Crystal record: Ta3AsP2 (P-6m2)

The starting structure is that of TaP (P-6m2), with 1/3 of the P replaced by As in one ordered arrangement.

Method
r2SCAN: meta-GGA DFT (our DFT code), gave the structure
HSE06: hybrid DFT (our DFT code), relaxed for itself

Computing times, on virtual CPUs of a shared AMD EPYC server
Method | k-points | One run
r2SCAN (our DFT code) | 12×12×4 | 55 s on 1 CPU
r2SCAN+SOC (our DFT code) | 12×12×4 | 92 s on 1 CPU
mBEEF (VASP) | 12×12×4 | not given
HSE06 (our DFT code) | 10×10×3 | 38 s on 4 CPUs
One run is the wall time to compute the 6-atom cell from scratch, at fixed geometry with those k-points, plus any analysis of its bands, orbitals and charges, which differs between methods.

The formation energy's elemental references include orthorhombic P. The plasma energy is the unscreened one, from the bands' slopes on the Fermi surface, which was sampled on a fine grid of its own, and not on the k-mesh. It is not the plasmon's energy, which is shifted by transitions between bands. Among metals that have been measured, Drude fits to optical data mostly come within 10% of such values for simple and noble metals. They are up to about 40% lower for transition metals and their compounds, and lower still for strongly correlated ones. The mean over directions is a root mean square. Spin-orbit coupling can matter with Ta: in tests on metals with 5d elements, it lowered the plasma energy by 5% typically and 17% at most. The product ρλ of resistivity and mean free path follows from the Fermi surface alone, which was sampled on a fine grid of its own, and not on the k-mesh. It assumes one mean free path λ for all electrons, and gives neither ρ nor λ by itself. The smaller it is, the less resistivity a thin film's or wire's surfaces add. As a guide to real films it is rough: among metals that have been measured, fits to resistivity against thickness match it for some, and are larger for most, at times tenfold. The mean over directions is a harmonic one, and can be far from the value in any one direction: here the values in the basal plane and along c differ by a factor of up to 1.6. Spin-orbit coupling can matter with Ta: in tests on W and Pt, it raised ρλ by 10 to 25%. HSE06 tends to make a metal's bands too wide and its moments too large, so a GGA is often nearer to measurement.

Structure
{"space_group": "P-6m2 (No. 187)", "abc_angstrom": [3.345, 3.345, 10.09], "angles": [90, 90, 120], "sites": [["P", "2g", 0, 0, 0.1636], ["As", "1b", 0, 0, 0.5], ["Ta", "1e", 0.6667, 0.3333, 0], ["Ta", "2i", 0.6667, 0.3333, 0.325]]}

Properties
Property | Method and value
Formation energy (eV/atom) | r2SCAN gives −0.893, HSE06 gives −0.979
Volume per atom (Å³) | r2SCAN gives 16.29, HSE06 gives 16.14
Drude plasma energy (mean over directions), in eV | r2SCAN gives 2.08
Resistivity times mean free path, ρλ (mean over directions), in 10⁻¹⁶ Ω m² | r2SCAN gives 52.5

It has no band gap in r2SCAN, and the states at the Fermi level are mainly Ta d. It has none in HSE06 either.

Stability
At 0 K, r2SCAN finds no imaginary vibration in a supercell of 300 atoms.